Computed properties of BaSrInTaO6 (F-43m)

This crystal was built from BaSrDyNbO6 (F-43m) by replacing Nb by Ta, then replacing Dy by In.

We optimised the atoms and lattice with plane-wave PBE in VASP, keeping the symmetry. For comparison we relaxed it with the machine-learned potential SevenNet-l3i5.

Computing times, on virtual CPUs of a shared server
Method | k-points | One run
PBE (VASP) | 6×6×6 | 54 s on 4 CPUs
SevenNet-l3i5 | n/a | under 1 s on 1 CPU
One run is the wall time to compute the 10-atom cell from scratch, at fixed geometry with those k-points, plus any analysis of its bands, orbitals and charges, which differs between methods.

A machine-learned potential finds that this structure, once disturbed, distorts and gains at least 11 meV per atom.

{"space_group": "F-43m (No. 216)", "abc_angstrom": [8.33, 8.33, 8.33], "angles": [90, 90, 90], "sites": [["O", "24f", 0, 0, 0.2601], ["Sr", "4d", 0.25, 0.25, 0.75], ["Ta", "4b", 0, 0, 0.5], ["Ba", "4c", 0.25, 0.25, 0.25], ["In", "4a", 0, 0, 0]]}

Ta has 6 O at 2.00 Å; In has 6 O at 2.17 Å.

Band gap (eV): PBE gives 4.03
Formation energy (eV/atom): PBE gives −2.657, SevenNet-l3i5 gives −2.655
Volume per atom (Å³): PBE gives 14.45, SevenNet-l3i5 gives 14.46
Bulk modulus (GPa): SevenNet-l3i5 gives 144

In PBE the gap is direct; the valence edge is mainly O p; the conduction edge is mainly In s and O s.

At 0 K, SevenNet-l3i5 finds it unstable, with imaginary vibration at the zone centre (down to 123i cm⁻¹).